Relaxed structures from a DFT study of C on Nb's site in LiNbO3 (R3c)

They can include metastable forms and reference structures, such as a clean host or a free molecule. Learned potentials proposed many of the starting structures, and made any amorphous part.

A periodic cell (CLi16Nb15O48, charge +2, atomic moments summing to 0.8 μB), relaxed in r2SCAN:
80
Lattice="-5.1376 -8.8986 0 -10.2753 0 0 -5.1376 -2.9662 -9.2559" pbc="T T T"
Li -7.769 -7.478 -9.17
Li -12.788 -7.283 -9.178
Li -10.18 -2.981 -9.212
Nb -17.799 -10.383 -8.708
Nb -12.781 -10.277 -8.562
Nb -15.514 -5.99 -8.614
Nb -10.221 -5.913 -8.513
O -9.502 -10.767 -7.81
O -14.792 -4.121 -7.702
C -5.073 -2.954 -7.681
O -6.382 -2.863 -7.695
O -14.37 -10.618 -7.603
O -17.387 -8.881 -7.634
O -12.089 -8.848 -7.553
O -9.279 -7.317 -7.634
O -14.411 -7.153 -7.6
O -11.923 -6.12 -7.634
O -6.825 -6.074 -7.619
O -9.565 -4.396 -7.597
O -11.856 -2.854 -7.638
Li -12.854 -4.462 -7.072
Li -10.168 -9.016 -6.958
Li -15.427 -8.862 -6.915
Li -7.502 -4.338 -6.872
Nb -12.799 -7.358 -6.197
Nb -7.757 -7.396 -6.182
Nb -10.294 -2.971 -6.201
O -16.108 -10.304 -5.371
O -13.811 -8.742 -5.367
O -16.32 -7.592 -5.359
O -4.732 -2.434 -5.415
O -8.733 -8.789 -5.314
O -8.493 -5.943 -5.254
O -13.511 -5.767 -5.344
O -6.262 -4.511 -5.301
O -11.389 -4.269 -5.299
O -8.67 -3.159 -5.267
O -10.82 -10.419 -5.201
O -11.176 -7.56 -5.23
Li -15.393 -5.897 -4.718
Li -10.265 -5.836 -4.644
Li -7.716 -1.519 -4.588
Li -7.72 -10.303 -4.537
Nb -15.393 -8.873 -3.98
Nb -7.518 -4.459 -4.037
Nb -10.23 -8.81 -3.822
Nb -12.796 -4.592 -3.804
O -11.92 -9.078 -3.056
O -4.265 -4.618 -3.051
O -12.247 -2.913 -3.111
O -6.751 -9.106 -2.99
O -14.748 -7.38 -2.996
O -9.461 -4.628 -2.965
O -7.014 -2.876 -3.018
O -9.279 -1.3 -3.001
O -4.126 -1.31 -2.954
O -9.49 -7.339 -2.866
O -11.867 -5.897 -2.89
O -6.752 -5.823 -2.911
Li -10.292 -2.884 -2.483
Li -5.12 -2.94 -2.367
Li -12.883 -7.515 -2.31
Li -7.587 -7.453 -2.307
Nb -5.165 -5.869 -1.607
Nb -10.099 -5.819 -1.648
Nb -7.638 -1.551 -1.608
Nb -2.597 -1.493 -1.585
Li -15.358 -8.898 -1.132
O -13.454 -8.828 -0.805
O -11.132 -1.694 -0.782
O -6.121 -7.295 -0.722
O -13.767 -6.138 -0.688
O -5.815 -4.366 -0.678
O -3.529 -2.878 -0.681
O -5.981 -1.654 -0.679
O -8.305 -8.857 -0.627
O -11.172 -7.28 -0.649
O -8.539 -6.032 -0.556
O -10.993 -4.418 -0.594
O -8.677 -2.797 -0.628

A periodic cell (CLi16Nb15O48, charge +2, atomic moments summing to 0.9 μB), relaxed in r2SCAN:
80
Lattice="-5.1376 -8.8986 0 -10.2753 0 0 -5.1376 -2.9662 -9.2559" pbc="T T T"
Li -10.411 -11.775 -9.228
Li -12.85 -7.353 -9.218
Li -7.8 -7.412 -9.207
Li -10.279 -2.973 -9.222
Nb -17.908 -10.406 -8.6
Nb -10.285 -5.911 -8.57
Nb -12.885 -10.423 -8.546
Nb -15.457 -5.844 -8.472
O -6.847 -2.933 -7.89
O -14.592 -10.55 -7.668
O -9.275 -7.272 -7.664
O -11.936 -6.184 -7.661
O -9.63 -4.384 -7.668
O -11.856 -2.867 -7.679
O -17.406 -8.867 -7.615
O -12.144 -8.9 -7.601
O -14.465 -7.207 -7.62
O -6.807 -6.05 -7.562
O -9.373 -10.885 -7.417
O -14.636 -4.262 -7.414
Li -10.239 -8.928 -7.008
Li -7.759 -4.375 -6.993
Li -15.468 -8.88 -6.913
Li -12.636 -4.581 -6.873
C -14.509 -3.129 -6.661
Nb -12.854 -7.498 -6.242
Nb -7.778 -7.411 -6.201
Nb -10.279 -2.923 -6.23
O -5.735 -3.024 -5.775
O -13.681 -3.168 -5.647
O -8.824 -8.791 -5.351
O -16.365 -7.594 -5.35
O -11.266 -4.321 -5.356
O -8.588 -3.148 -5.355
O -16.135 -10.322 -5.337
O -13.891 -8.801 -5.348
O -11.184 -7.728 -5.307
O -13.453 -5.92 -5.335
O -8.41 -5.847 -5.302
O -6.045 -4.226 -5.309
Li -10.353 -5.923 -4.697
Li -2.662 -1.512 -4.677
Li -15.36 -5.96 -4.625
Li -7.901 -1.491 -4.482
Nb -15.479 -8.87 -3.905
Nb -12.851 -4.471 -3.938
Nb -7.839 -4.41 -3.856
Nb -10.219 -8.739 -3.794
O -11.952 -9.091 -3.076
O -6.755 -5.746 -3.084
O -4.27 -4.619 -3.092
O -12.239 -2.872 -3.103
O -4.207 -1.374 -3.109
O -6.872 -9.052 -3.037
O -14.772 -7.328 -3.047
O -11.883 -5.771 -2.979
O -7.084 -2.868 -3.044
O -9.321 -1.325 -3.019
O -9.571 -7.25 -2.946
O -9.479 -4.524 -2.931
Li -12.896 -7.424 -2.374
Li -5.179 -2.961 -2.374
Li -7.684 -7.379 -2.251
Li -10.367 -2.836 -2.277
Nb -5.182 -5.894 -1.619
Nb -7.741 -1.457 -1.58
Nb -2.621 -1.462 -1.619
Nb -10.311 -5.797 -1.508
O -8.485 -8.81 -0.816
O -6.223 -7.237 -0.779
O -5.859 -4.351 -0.757
O -13.582 -8.802 -0.714
O -11.306 -7.261 -0.681
O -8.669 -6.007 -0.678
O -3.593 -2.842 -0.745
O -11.215 -1.655 -0.7
O -6.072 -1.631 -0.707
O -13.855 -6.131 -0.607
O -11.015 -4.323 -0.558
O -8.743 -2.763 -0.632

A periodic cell (CLi16Nb15O48, charge +3), relaxed in HSE06:
80
Lattice="-5.1376 -8.8986 0 -10.2753 0 0 -5.1376 -2.9662 -9.2559" pbc="T T T"
Li -7.75 -7.428 -9.21
Li -12.778 -7.328 -9.215
Li -10.179 -3.043 -9.22
Nb -17.767 -10.365 -8.669
Nb -15.418 -5.963 -8.57
Nb -12.866 -10.319 -8.513
Nb -10.234 -5.937 -8.524
O -14.488 -4.256 -7.912
O -9.306 -10.901 -7.782
O -11.83 -2.788 -7.66
O -14.458 -10.585 -7.621
O -17.355 -8.865 -7.65
O -12.2 -8.884 -7.596
O -14.381 -7.169 -7.627
O -9.219 -7.244 -7.644
O -11.872 -6.203 -7.638
O -6.696 -6.108 -7.6
O -9.667 -4.419 -7.601
O -6.812 -2.796 -7.273
Li -12.7 -4.511 -7.043
O -14.463 -3.174 -7.015
Li -10.258 -9.109 -6.906
Li -15.391 -8.845 -6.871
Li -7.78 -4.567 -6.947
Nb -12.816 -7.378 -6.188
Nb -7.723 -7.45 -6.204
Nb -10.328 -2.922 -6.185
C -6.318 -2.786 -6.046
O -11.131 -10.6 -5.506
O -8.771 -8.788 -5.365
O -6.297 -3.93 -5.448
O -16.079 -10.297 -5.332
O -13.863 -8.666 -5.332
O -11.2 -7.654 -5.287
O -16.371 -7.62 -5.324
O -8.307 -5.887 -5.341
O -13.453 -5.808 -5.335
O -11.425 -4.218 -5.331
O -8.782 -3.177 -5.218
Li -10.227 -5.913 -4.813
Li -15.355 -5.898 -4.617
Li -12.953 -10.293 -4.51
Li -7.613 -10.216 -4.474
Nb -15.4 -8.864 -3.888
Nb -10.203 -8.847 -3.85
Nb -7.723 -4.435 -3.887
Nb -12.748 -4.591 -3.791
O -11.858 -9.171 -3.09
O -6.676 -5.726 -3.061
O -4.187 -4.665 -3.065
O -12.235 -2.952 -3.069
O -6.766 -9.115 -3.007
O -14.771 -7.355 -2.994
O -9.368 -4.687 -2.987
O -7.081 -2.941 -3.003
O -9.25 -1.268 -3.029
O -4.095 -1.333 -3.05
O -9.568 -7.403 -2.933
O -11.824 -5.866 -2.894
Li -12.863 -7.558 -2.391
Li -5.107 -2.991 -2.383
Li -10.263 -2.861 -2.382
Li -7.601 -7.448 -2.316
Nb -10.169 -5.879 -1.565
Nb -5.129 -5.931 -1.56
Nb -7.635 -1.514 -1.588
Nb -2.562 -1.496 -1.571
O -13.348 -8.805 -0.834
O -11.144 -7.263 -0.673
O -6.129 -7.247 -0.662
O -5.753 -4.412 -0.709
O -8.687 -2.778 -0.713
O -3.537 -2.811 -0.685
O -11.176 -1.726 -0.745
O -6.019 -1.709 -0.688
O -8.265 -8.888 -0.619
O -13.792 -6.162 -0.631
O -8.586 -6.12 -0.626
O -10.88 -4.42 -0.62
Li -15.264 -8.91 -0.27

A periodic cell (CLi16Nb15O48, charge +2, net moment 1 μB), relaxed in HSE06:
80
Lattice="-5.1376 -8.8986 0 -10.2753 0 0 -5.1376 -2.9662 -9.2559" pbc="T T T"
Li -12.799 -7.354 -9.237
Li -7.721 -7.379 -9.22
Li -15.316 -3.105 -9.177
Li -10.162 -3.076 -9.237
Nb -17.677 -10.352 -8.723
Nb -12.864 -10.287 -8.556
Nb -15.38 -5.943 -8.541
Nb -10.265 -5.946 -8.518
O -14.721 -4.485 -7.838
O -17.295 -8.884 -7.667
O -14.373 -7.288 -7.65
O -9.272 -7.272 -7.654
O -11.908 -6.163 -7.653
O -6.789 -6.194 -7.655
O -11.734 -2.807 -7.742
O -14.412 -10.602 -7.623
O -12.189 -8.858 -7.634
O -9.625 -4.442 -7.616
O -9.048 -10.661 -7.327
O -6.691 -2.751 -7.338
Li -7.702 -4.573 -7.008
Li -12.953 -4.344 -7.046
Li -15.369 -8.875 -6.88
Li -10.274 -8.942 -6.879
Nb -7.686 -7.408 -6.253
O -13.886 -2.479 -6.284
Nb -12.875 -7.371 -6.227
Nb -10.329 -2.963 -6.206
C -6.317 -2.728 -6.07
O -11.236 -10.527 -5.502
O -6.276 -3.868 -5.482
O -16.073 -10.319 -5.358
O -8.784 -8.7 -5.37
O -8.274 -5.86 -5.363
O -13.875 -8.669 -5.325
O -11.241 -7.666 -5.326
O -16.366 -7.629 -5.32
O -13.491 -5.804 -5.348
O -11.405 -4.246 -5.34
O -8.769 -3.17 -5.24
Li -10.21 -5.964 -4.817
Li -7.715 -10.262 -4.615
Li -15.335 -5.972 -4.566
Li -12.985 -10.293 -4.506
Nb -15.435 -8.897 -3.901
Nb -10.245 -8.864 -3.896
Nb -7.699 -4.424 -3.916
Nb -12.759 -4.61 -3.817
O -6.667 -5.726 -3.067
O -4.18 -4.693 -3.051
O -12.257 -2.967 -3.103
O -4.139 -1.343 -3.09
O -11.896 -9.156 -3.049
O -6.799 -9.131 -3.038
O -14.791 -7.375 -3.011
O -9.581 -7.417 -3.011
O -11.827 -5.901 -2.952
O -9.355 -4.699 -3.039
O -7.087 -2.942 -3.004
O -9.27 -1.283 -3.027
Li -12.893 -7.555 -2.426
Li -7.65 -7.465 -2.39
Li -5.116 -3.001 -2.365
Li -10.27 -2.899 -2.346
Nb -10.165 -5.875 -1.63
Nb -7.682 -1.51 -1.574
Nb -2.575 -1.514 -1.603
Nb -5.12 -5.971 -1.55
O -8.709 -2.85 -0.781
O -11.216 -1.794 -0.772
O -13.433 -8.854 -0.698
O -11.105 -7.325 -0.731
O -13.752 -6.188 -0.657
O -8.552 -6.141 -0.687
O -10.932 -4.504 -0.741
O -5.754 -4.452 -0.71
O -3.589 -2.807 -0.724
O -6.061 -1.725 -0.696
O -8.252 -8.894 -0.648
O -6.061 -7.293 -0.611

A periodic cell (CLi16Nb15O48, charge +1, net moment 2 μB), relaxed in HSE06:
80
Lattice="-5.1376 -8.8986 0 -10.2753 0 0 -5.1376 -2.9662 -9.2559" pbc="T T T"
Li -12.796 -7.426 -9.23
Li -5.155 -2.97 -9.04
Nb -17.804 -10.307 -8.647
Nb -15.46 -6.103 -8.649
Nb -12.839 -10.447 -8.541
Nb -10.274 -5.916 -8.541
O -9.396 -10.335 -7.974
O -14.553 -4.46 -7.965
O -6.794 -2.854 -7.802
O -14.55 -10.628 -7.689
O -17.275 -8.794 -7.696
O -14.43 -7.308 -7.681
O -9.225 -7.201 -7.659
O -11.9 -6.188 -7.66
O -12.228 -8.879 -7.643
O -6.704 -6.059 -7.605
O -9.685 -4.398 -7.643
O -11.951 -2.753 -7.614
Li -10.3 -8.906 -6.988
Li -12.855 -4.477 -6.965
Li -7.622 -4.37 -6.967
Li -15.389 -8.928 -6.923
Nb -12.857 -7.467 -6.259
Nb -7.689 -7.409 -6.229
Nb -10.27 -2.93 -6.24
O -16.053 -10.331 -5.352
O -8.718 -8.723 -5.37
O -11.211 -7.753 -5.374
O -13.471 -5.896 -5.391
O -8.245 -5.837 -5.361
O -11.386 -4.216 -5.391
O -13.859 -8.744 -5.347
O -16.348 -7.624 -5.339
O -8.645 -3.186 -5.336
O -5.903 -4.014 -5.181
O -3.875 -3.089 -5.227
C -5.155 -2.963 -5.208
O -5.691 -1.791 -5.192
Li -15.388 -5.899 -4.678
Li -10.307 -5.93 -4.747
Li -7.68 -1.507 -4.674
Li -2.604 -1.504 -4.668
Nb -15.414 -8.899 -3.899
Nb -10.243 -8.901 -3.912
Nb -12.862 -4.501 -3.92
Nb -7.727 -4.412 -3.898
O -11.893 -9.149 -3.082
O -9.624 -7.362 -3.059
O -11.857 -5.791 -3.072
O -6.704 -5.732 -3.066
O -9.38 -4.635 -3.054
O -12.265 -2.937 -3.094
O -6.783 -9.127 -3.047
O -14.785 -7.382 -3.028
O -4.203 -4.698 -3.009
O -7.093 -2.94 -2.98
O -9.28 -1.312 -3.022
O -4.147 -1.307 -3.022
Li -12.867 -7.456 -2.392
Li -10.343 -2.908 -2.398
Li -7.673 -7.447 -2.327
Li -5.126 -2.981 -2.246
Nb -10.213 -5.932 -1.679
Nb -5.179 -5.938 -1.609
Nb -7.704 -1.455 -1.594
Nb -2.579 -1.479 -1.611
O -13.412 -8.81 -0.781
O -8.382 -8.84 -0.783
O -11.247 -7.257 -0.768
O -6.212 -7.229 -0.769
O -8.662 -6.087 -0.766
O -10.959 -4.421 -0.768
O -11.236 -1.754 -0.764
O -13.798 -6.144 -0.695
O -5.772 -4.417 -0.716
O -8.711 -2.78 -0.682
O -3.599 -2.791 -0.729
O -6.076 -1.688 -0.7
Li -2.679 -4.44 -0.063
Li -5.076 -0.034 -0.046

A periodic cell (CLi16Nb15O48, net moment 1 μB), relaxed in HSE06:
80
Lattice="-5.1376 -8.8986 0 -10.2753 0 0 -5.1376 -2.9662 -9.2559" pbc="T T T"
Li -5.16 -2.972 -8.938
Nb -17.801 -10.326 -8.658
Nb -15.369 -5.891 -8.558
Nb -12.863 -10.43 -8.549
Nb -10.286 -5.922 -8.537
O -9.403 -10.328 -7.977
O -14.678 -4.462 -7.808
O -6.844 -2.85 -7.802
O -14.572 -10.613 -7.695
O -12.227 -8.879 -7.651
O -17.273 -8.835 -7.685
O -14.393 -7.276 -7.674
O -9.253 -7.211 -7.661
O -11.905 -6.162 -7.654
O -9.685 -4.394 -7.655
O -6.759 -6.142 -7.648
O -11.961 -2.773 -7.61
Li -15.382 -8.894 -6.965
Li -10.295 -8.895 -6.982
Li -12.944 -4.438 -6.967
Li -7.609 -4.414 -6.998
Nb -12.878 -7.455 -6.275
Nb -7.66 -7.388 -6.269
Nb -10.278 -2.936 -6.242
O -16.059 -10.336 -5.353
O -13.862 -8.745 -5.354
O -8.712 -8.712 -5.396
O -11.215 -7.757 -5.39
O -13.467 -5.897 -5.367
O -8.228 -5.826 -5.374
O -11.379 -4.216 -5.379
O -16.337 -7.62 -5.342
O -8.652 -3.183 -5.342
O -5.885 -4.028 -5.177
O -3.857 -3.098 -5.198
C -5.142 -2.977 -5.211
O -5.675 -1.805 -5.221
Li -7.75 -10.379 -4.672
Li -10.301 -5.954 -4.713
Li -15.379 -5.894 -4.68
Li -7.667 -1.509 -4.665
Nb -15.413 -8.899 -3.907
Nb -10.229 -8.878 -3.934
Nb -12.851 -4.497 -3.911
Nb -7.729 -4.424 -3.913
O -11.883 -9.16 -3.097
O -9.625 -7.365 -3.079
O -11.851 -5.803 -3.073
O -6.698 -5.732 -3.066
O -9.374 -4.652 -3.067
O -12.245 -2.941 -3.078
O -6.777 -9.119 -3.05
O -14.775 -7.388 -3.026
O -4.19 -4.696 -2.995
O -7.077 -2.942 -3.017
O -9.275 -1.316 -3.041
O -4.125 -1.302 -3.037
Li -12.84 -7.486 -2.402
Li -7.703 -7.431 -2.32
Li -5.125 -2.963 -2.253
Li -10.306 -2.928 -2.325
Nb -10.249 -5.872 -1.642
Nb -5.177 -5.944 -1.6
Nb -7.716 -1.491 -1.61
Nb -2.574 -1.48 -1.616
O -13.419 -8.855 -0.766
O -8.389 -8.844 -0.794
O -11.26 -7.281 -0.776
O -6.211 -7.23 -0.768
O -8.661 -6.103 -0.77
O -10.962 -4.434 -0.777
O -8.712 -2.844 -0.783
O -13.799 -6.152 -0.687
O -5.779 -4.424 -0.712
O -3.589 -2.783 -0.73
O -11.224 -1.731 -0.747
O -6.07 -1.71 -0.721
Li -5.087 -0.048 -0.083
Li -7.71 -4.47 0
Li -2.581 -4.385 -0.009

A periodic cell (CLi16Nb15O48, charge -1), relaxed in HSE06:
80
Lattice="-5.1376 -8.8986 0 -10.2753 0 0 -5.1376 -2.9662 -9.2559" pbc="T T T"
Li -5.139 -2.969 -8.835
Nb -18.019 -10.356 -8.564
Nb -12.848 -10.423 -8.56
Nb -15.373 -5.915 -8.564
Nb -10.272 -5.929 -8.543
O -9.328 -10.443 -7.809
O -14.653 -4.502 -7.81
O -6.845 -2.857 -7.81
O -14.539 -10.589 -7.688
O -17.313 -8.814 -7.684
O -14.391 -7.298 -7.683
O -9.266 -7.225 -7.659
O -11.901 -6.169 -7.665
O -9.661 -4.411 -7.661
O -11.865 -2.786 -7.65
O -12.203 -8.884 -7.649
O -6.754 -6.13 -7.65
Li -10.286 -9.008 -6.973
Li -15.414 -8.901 -7.007
Li -12.923 -4.395 -6.985
Li -7.603 -4.406 -6.973
Nb -12.872 -7.457 -6.282
Nb -7.659 -7.415 -6.287
Nb -10.299 -2.921 -6.283
O -16.063 -10.33 -5.358
O -13.851 -8.748 -5.358
O -8.713 -8.704 -5.371
O -11.216 -7.756 -5.382
O -16.333 -7.623 -5.351
O -13.46 -5.903 -5.375
O -8.224 -5.828 -5.39
O -11.39 -4.211 -5.392
O -8.66 -3.19 -5.367
O -5.881 -4.016 -5.205
O -3.855 -3.084 -5.203
C -5.138 -2.966 -5.219
O -5.677 -1.796 -5.207
Li -7.76 -10.377 -4.666
Li -15.384 -5.883 -4.666
Li -10.281 -5.931 -4.699
Li -7.679 -1.532 -4.668
Nb -15.411 -8.897 -3.92
Nb -10.237 -8.87 -3.923
Nb -12.841 -4.491 -3.922
Nb -7.75 -4.429 -3.923
O -11.89 -9.141 -3.084
O -9.619 -7.357 -3.078
O -11.837 -5.785 -3.082
O -6.694 -5.728 -3.083
O -9.369 -4.652 -3.079
O -12.243 -2.932 -3.085
O -6.774 -9.111 -3.05
O -14.773 -7.38 -3.048
O -4.198 -4.681 -3.037
O -7.088 -2.927 -3.033
O -9.282 -1.313 -3.046
O -4.13 -1.296 -3.031
Li -12.834 -7.441 -2.321
Li -7.686 -7.395 -2.321
Li -10.302 -2.959 -2.32
Li -5.137 -2.969 -2.265
Nb -10.278 -5.931 -1.593
Nb -5.13 -5.935 -1.613
Nb -7.714 -1.487 -1.616
Nb -2.572 -1.472 -1.61
O -13.441 -8.853 -0.751
O -8.389 -8.84 -0.793
O -11.251 -7.27 -0.781
O -6.167 -7.215 -0.755
O -13.741 -6.114 -0.789
O -8.634 -6.107 -0.774
O -10.947 -4.421 -0.778
O -8.703 -2.842 -0.793
O -5.762 -4.409 -0.733
O -3.578 -2.788 -0.733
O -11.225 -1.731 -0.748
O -6.079 -1.706 -0.726
Li -10.308 -8.891 -0.033
Li -7.691 -4.475 -0.036
Li -12.824 -4.426 -0.039

A periodic cell (CLi16Nb15O48, net moment 1 μB), relaxed in HSE06:
80
Lattice="-5.1376 -8.8986 0 -10.2753 0 0 -5.1376 -2.9662 -9.2559" pbc="T T T"
Li -5.143 -2.949 -8.938
Nb -15.46 -6.111 -8.658
Nb -12.833 -10.438 -8.554
Nb -18.022 -10.344 -8.552
Nb -10.259 -5.924 -8.543
O -14.525 -4.491 -7.969
O -9.325 -10.449 -7.799
O -6.803 -2.856 -7.811
O -14.523 -10.598 -7.681
O -12.21 -8.877 -7.651
O -17.317 -8.773 -7.699
O -14.429 -7.319 -7.689
O -9.241 -7.213 -7.654
O -11.894 -6.185 -7.669
O -9.656 -4.412 -7.651
O -11.853 -2.771 -7.654
O -6.697 -6.051 -7.614
Li -10.298 -9.007 -6.994
Li -15.424 -8.93 -6.967
Li -12.823 -4.443 -6.983
Li -7.635 -4.369 -6.955
Nb -12.85 -7.469 -6.268
Nb -7.683 -7.437 -6.252
Nb -10.296 -2.917 -6.277
O -16.059 -10.324 -5.357
O -13.848 -8.746 -5.351
O -11.21 -7.757 -5.374
O -16.339 -7.626 -5.35
O -13.464 -5.902 -5.397
O -8.228 -5.835 -5.383
O -11.394 -4.212 -5.402
O -8.654 -3.19 -5.363
O -8.707 -8.716 -5.345
O -5.89 -4.002 -5.21
O -3.865 -3.079 -5.216
C -5.143 -2.955 -5.214
O -5.68 -1.784 -5.184
Li -15.39 -5.892 -4.667
Li -10.288 -5.911 -4.721
Li -7.693 -1.535 -4.668
Li -2.609 -1.501 -4.659
Nb -15.413 -8.897 -3.911
Nb -10.249 -8.898 -3.912
Nb -12.851 -4.493 -3.93
Nb -7.75 -4.419 -3.915
O -11.897 -9.132 -3.071
O -9.615 -7.357 -3.07
O -11.84 -5.778 -3.084
O -6.697 -5.724 -3.082
O -9.374 -4.635 -3.072
O -12.261 -2.93 -3.096
O -6.78 -9.117 -3.048
O -14.781 -7.376 -3.049
O -4.205 -4.683 -3.044
O -7.105 -2.923 -3
O -9.285 -1.309 -3.029
O -4.152 -1.301 -3.015
Li -10.33 -2.935 -2.392
Li -12.861 -7.414 -2.32
Li -7.662 -7.41 -2.33
Li -5.141 -2.984 -2.259
Nb -10.245 -5.99 -1.643
Nb -5.138 -5.932 -1.618
Nb -7.704 -1.454 -1.603
Nb -2.574 -1.471 -1.607
O -13.432 -8.812 -0.764
O -8.386 -8.835 -0.785
O -11.235 -7.253 -0.779
O -6.168 -7.219 -0.755
O -13.746 -6.118 -0.793
O -8.641 -6.093 -0.776
O -10.95 -4.408 -0.774
O -11.235 -1.749 -0.763
O -5.755 -4.406 -0.733
O -8.705 -2.783 -0.698
O -3.583 -2.794 -0.73
O -6.083 -1.688 -0.71
Li -2.639 -4.475 -0.085
Li -10.299 -8.884 -0.002
Li -7.647 -4.469 -0.014

A periodic cell (CLi16Nb15O48, charge +1), relaxed in HSE06:
80
Lattice="-5.1376 -8.8986 0 -10.2753 0 0 -5.1376 -2.9662 -9.2559" pbc="T T T"
Li -7.736 -7.405 -9.243
Li -5.185 -3.095 -9.043
Nb -17.857 -10.396 -8.573
Nb -15.391 -5.978 -8.583
Nb -12.831 -10.439 -8.522
Nb -10.269 -5.942 -8.544
O -14.674 -4.542 -7.91
O -6.802 -2.882 -7.819
O -14.52 -10.639 -7.658
O -14.398 -7.312 -7.653
O -11.914 -6.182 -7.679
O -6.784 -6.17 -7.662
O -17.323 -8.884 -7.636
O -12.204 -8.886 -7.604
O -9.267 -7.231 -7.644
O -9.668 -4.418 -7.646
O -11.906 -2.821 -7.583
O -9.307 -10.591 -7.365
Li -12.943 -4.507 -7.064
Li -7.663 -4.454 -7.065
Li -15.38 -8.93 -6.938
Li -10.297 -8.874 -6.891
Nb -12.86 -7.444 -6.28
Nb -7.649 -7.381 -6.251
O -4.155 -2.622 -6.275
Nb -10.257 -2.956 -6.217
C -5.38 -2.659 -5.627
O -11.054 -10.445 -5.391
O -13.444 -5.807 -5.393
O -8.196 -5.793 -5.366
O -16.028 -10.342 -5.343
O -13.848 -8.699 -5.322
O -8.729 -8.643 -5.34
O -11.214 -7.668 -5.34
O -16.323 -7.617 -5.33
O -11.31 -4.268 -5.32
O -5.76 -3.784 -5.267
O -8.625 -3.19 -5.323
Li -10.186 -5.954 -4.804
Li -7.646 -10.21 -4.573
Li -15.336 -5.857 -4.644
Li -7.762 -1.469 -4.576
Nb -15.395 -8.877 -3.895
Nb -10.265 -8.826 -3.894
Nb -12.735 -4.642 -3.851
Nb -7.769 -4.408 -3.868
O -12.275 -2.967 -3.154
O -4.146 -1.347 -3.152
O -6.778 -9.125 -3.065
O -6.658 -5.697 -3.096
O -4.15 -4.702 -3.054
O -11.887 -9.117 -3.02
O -14.757 -7.379 -2.996
O -9.6 -7.372 -2.998
O -11.837 -5.923 -2.959
O -9.369 -4.68 -3.019
O -7.08 -2.905 -3.015
O -9.261 -1.297 -3.035
Li -5.126 -2.999 -2.352
Li -12.882 -7.538 -2.288
Li -7.656 -7.439 -2.315
Li -10.315 -2.925 -2.34
Nb -5.142 -5.946 -1.585
Nb -7.721 -1.511 -1.569
Nb -2.6 -1.506 -1.641
Nb -10.231 -5.958 -1.548
O -8.374 -8.874 -0.794
O -10.973 -4.485 -0.761
O -8.711 -2.887 -0.81
O -3.61 -2.807 -0.751
O -11.252 -1.789 -0.802
O -13.472 -8.868 -0.678
O -6.181 -7.227 -0.749
O -8.62 -6.119 -0.716
O -5.766 -4.418 -0.73
O -6.085 -1.699 -0.694
O -11.239 -7.307 -0.631
O -13.831 -6.201 -0.597
Li -7.671 -4.47 -0.001
Li -5.077 -0.068 -0.003

A periodic cell (CLi16Nb15O48, charge +3), relaxed in DD-RSH-CAM:
80
Lattice="-5.1376 -8.8986 0 -10.2753 0 0 -5.1376 -2.9662 -9.2559" pbc="T T T"
Li -7.772 -7.43 -9.206
Li -12.762 -7.31 -9.208
Li -10.176 -3.052 -9.214
Nb -17.772 -10.366 -8.671
Nb -15.41 -5.971 -8.572
Nb -12.893 -10.306 -8.526
Nb -10.235 -5.929 -8.523
O -14.47 -4.279 -7.931
O -9.307 -10.939 -7.822
O -17.391 -8.868 -7.655
O -9.189 -7.197 -7.655
O -11.826 -2.773 -7.665
O -14.462 -10.597 -7.624
O -12.22 -8.892 -7.598
O -14.362 -7.149 -7.63
O -11.854 -6.215 -7.629
O -6.667 -6.121 -7.601
O -9.694 -4.418 -7.598
O -6.834 -2.804 -7.283
Li -12.701 -4.511 -7.067
O -14.478 -3.198 -7.059
Li -10.29 -9.163 -6.864
Li -7.778 -4.58 -6.947
Li -15.398 -8.839 -6.845
Nb -7.724 -7.453 -6.208
Nb -12.811 -7.383 -6.184
Nb -10.336 -2.919 -6.186
C -6.372 -2.77 -6.069
O -11.171 -10.604 -5.534
O -6.357 -3.906 -5.463
O -8.782 -8.766 -5.362
O -16.068 -10.3 -5.329
O -13.87 -8.654 -5.334
O -16.383 -7.654 -5.331
O -11.21 -7.665 -5.274
O -8.293 -5.902 -5.339
O -13.425 -5.841 -5.31
O -11.457 -4.187 -5.338
O -8.814 -3.199 -5.215
Li -10.212 -5.91 -4.846
Li -12.937 -10.273 -4.49
Li -7.605 -10.182 -4.453
Li -15.308 -5.964 -4.545
Nb -15.396 -8.871 -3.893
Nb -7.717 -4.432 -3.89
Nb -10.192 -8.83 -3.835
Nb -12.735 -4.586 -3.782
O -11.835 -9.18 -3.086
O -6.658 -5.697 -3.065
O -4.165 -4.677 -3.065
O -6.748 -9.135 -3.006
O -14.803 -7.352 -3.01
O -9.343 -4.71 -2.973
O -12.24 -2.96 -3.046
O -7.098 -2.942 -3.008
O -4.077 -1.304 -3.048
O -9.234 -1.248 -3.038
O -9.571 -7.402 -2.919
O -11.807 -5.846 -2.892
Li -12.877 -7.566 -2.388
Li -5.092 -2.99 -2.392
Li -10.244 -2.836 -2.367
Li -7.58 -7.454 -2.316
Nb -10.174 -5.875 -1.569
Nb -5.136 -5.927 -1.556
Nb -7.631 -1.515 -1.591
Nb -2.551 -1.495 -1.563
O -13.326 -8.802 -0.855
O -11.162 -7.232 -0.665
O -6.147 -7.222 -0.676
O -5.731 -4.407 -0.711
O -8.685 -2.762 -0.726
O -3.543 -2.786 -0.687
O -11.181 -1.733 -0.737
O -6.032 -1.722 -0.685
O -8.249 -8.886 -0.618
O -13.81 -6.179 -0.635
O -8.604 -6.131 -0.616
O -10.853 -4.42 -0.623
Li -15.24 -8.898 -0.254
